Relaxed structures: Ga4Al2As5Sb

One point defect at a time was put into Ga4Al2As5Sb: Al-on-Ga antisite (site 2 of 4); As vacancy (site 1 of 5). The perfect cell has 24 atoms. Its lattice was held, and the atoms relaxed.

Ga4Al2As5Sb (P1), relaxed in r2SCAN (VASP):
24
Lattice="0 -4.0549 6.6807 0 -4.0549 -6.6807 10.5293 2.0274 -0.0001" pbc="T T T"
As 8.234 -2.028 -5.851
Ga 4.547 -4.058 -3.384
Ga 1.167 -2.028 -3.365
Ga 8.314 -2.025 -3.386
As 2.276 -4.056 -2.501
As 9.41 -4.053 -2.513
Sb 5.861 -2.03 -2.472
As 9.41 0.002 -2.513
Al 2.32 -4.054 -0.017
Ga 9.383 -4.056 -0.026
Al 2.32 0 -0.017
Ga 9.383 -0.001 -0.026
Al 5.852 -6.081 0.165
Al 5.852 -2.026 0.165
As 1.178 -6.082 0.826
As 1.178 -2.027 0.826
As 8.234 -2.028 0.829
As 4.634 -4.054 0.852
As 4.634 0.001 0.852
Ga 4.546 -4.058 3.297
Ga 1.167 -2.028 3.315
Ga 8.314 -2.025 3.295
As 2.276 -4.056 4.18
Sb 5.861 -2.03 4.208

Ga4Al2As5Sb (P1), relaxed in PBEsol (GPAW):
24
Lattice="0.0007 -4.0638 6.6867 -0.0007 -4.0638 -6.6867 10.5472 2.0319 0.0011" pbc="T T T"
As 8.244 -2.031 -5.859
Ga 4.564 -4.065 -3.381
Ga 1.172 -2.033 -3.367
Ga 8.321 -2.032 -3.386
As 2.281 -4.065 -2.5
As 9.422 -4.064 -2.514
Sb 5.873 -2.033 -2.473
As 9.422 0 -2.514
Al 2.323 -4.064 -0.016
Ga 9.397 -4.063 -0.025
Al 2.323 0 -0.016
Ga 9.397 0 -0.025
Al 5.861 -6.094 0.162
Al 5.861 -2.031 0.162
As 1.181 -6.095 0.826
As 4.642 -4.062 0.848
As 1.181 -2.032 0.826
As 8.244 -2.031 0.828
As 4.642 0.001 0.848
Ga 4.564 -4.065 3.305
Ga 1.172 -2.033 3.32
Ga 8.322 -2.032 3.3
As 2.282 -4.065 4.187
Sb 5.874 -2.033 4.214

A neutral Al-on-Ga antisite (site 2 of 4) in Ga4Al2As5Sb (P1), 24-atom cell, relaxed in r2SCAN (VASP):
24
Lattice="0 -4.0549 6.6807 0 -4.0549 -6.6807 10.5293 2.0274 -0.0001" pbc="T T T"
As 8.234 -2.027 -5.85
Ga 4.547 -4.059 -3.384
Al 1.172 -2.028 -3.365
Ga 8.313 -2.024 -3.383
As 2.273 -4.055 -2.501
As 9.41 -4.054 -2.515
Sb 5.86 -2.029 -2.473
As 9.416 0.001 -2.511
Al 2.319 -4.057 -0.02
Ga 9.382 -4.056 -0.028
Al 2.32 0.004 -0.02
Ga 9.381 -0.001 -0.024
Al 5.852 -6.081 0.166
Al 5.852 -2.026 0.164
As 1.178 -6.082 0.83
As 1.18 -2.027 0.826
As 8.234 -2.029 0.83
As 4.633 -4.053 0.851
As 4.633 0.001 0.851
Ga 4.547 -4.055 3.297
Ga 1.169 -2.028 3.315
Ga 8.314 -2.028 3.296
As 2.273 -4.057 4.18
Sb 5.863 -2.028 4.208

A neutral Al-on-Ga antisite (site 2 of 4) in Ga4Al2As5Sb (P1), 24-atom cell, relaxed in PBEsol (GPAW):
24
Lattice="0.0007 -4.0638 6.6867 -0.0007 -4.0638 -6.6867 10.5472 2.0319 0.0011" pbc="T T T"
As 8.244 -2.031 -5.858
Ga 4.563 -4.066 -3.382
Al 1.175 -2.033 -3.367
Ga 8.322 -2.029 -3.384
As 2.277 -4.062 -2.501
As 9.422 -4.064 -2.516
Sb 5.872 -2.033 -2.474
As 9.431 0 -2.513
Al 2.323 -4.066 -0.018
Ga 9.397 -4.064 -0.027
Al 2.323 0.003 -0.018
Ga 9.396 0 -0.023
Al 5.861 -6.094 0.162
Al 5.86 -2.031 0.161
As 1.181 -6.096 0.831
As 4.641 -4.062 0.848
As 1.183 -2.032 0.825
As 8.244 -2.032 0.828
As 4.641 0.001 0.847
Ga 4.564 -4.063 3.306
Ga 1.173 -2.033 3.319
Ga 8.323 -2.035 3.302
As 2.277 -4.068 4.186
Sb 5.875 -2.032 4.213

A neutral As vacancy (site 1 of 5) in Ga4Al2As5Sb (P1), 24-atom cell, relaxed in r2SCAN (VASP):
23
Lattice="0 -4.0549 6.6807 0 -4.0549 -6.6807 10.5293 2.0274 -0.0001" pbc="T T T"
As 8.212 -2.104 -5.876
Ga 4.484 -4.1 -3.379
Ga 8.556 -2.257 -3.357
Ga 1.245 -2.057 -3.282
As 9.413 0.013 -2.654
As 2.158 -4.205 -2.513
Sb 5.921 -2.056 -2.535
Ga 9.436 0.008 -0.204
Al 2.278 -4.044 -0.036
Al 2.285 -0.029 -0.048
Al 5.824 -6.065 0.11
Al 5.815 -2.021 0.111
Ga 9.353 -4.049 0.529
As 4.609 -4.042 0.834
As 1.125 -2.034 0.833
As 8.214 -1.931 0.802
As 4.604 0.008 0.829
As 1.224 -6.094 0.873
Ga 4.596 -3.988 3.292
Ga 0.596 -2.11 3.322
Ga 8.695 -1.724 3.3
Sb 6.068 -1.959 4.147
As 2.235 -3.982 4.154

A neutral As vacancy (site 1 of 5) in Ga4Al2As5Sb (P1), 24-atom cell, relaxed in PBEsol (GPAW):
23
Lattice="0.0007 -4.0638 6.6867 -0.0007 -4.0638 -6.6867 10.5472 2.0319 0.0011" pbc="T T T"
As 8.22 -2.127 -5.881
Ga 4.494 -4.114 -3.379
Ga 8.637 -2.328 -3.362
Ga 1.243 -2.054 -3.272
As 9.401 0.008 -2.699
As 2.158 -4.223 -2.51
Sb 5.975 -2.069 -2.549
Ga 9.445 0.004 -0.24
Al 2.277 -0.029 -0.053
Al 2.275 -4.052 -0.032
Al 5.832 -6.083 0.11
Al 5.823 -2.029 0.097
Ga 9.358 -4.054 0.575
As 4.611 -4.053 0.838
As 1.114 -2.038 0.837
As 8.216 -1.917 0.813
As 4.602 0.003 0.824
As 1.232 -6.108 0.887
Ga 4.6 -3.997 3.309
Ga 0.571 -2.084 3.328
Ga 8.736 -1.683 3.318
As 2.223 -3.964 4.154
Sb 6.1 -1.966 4.153
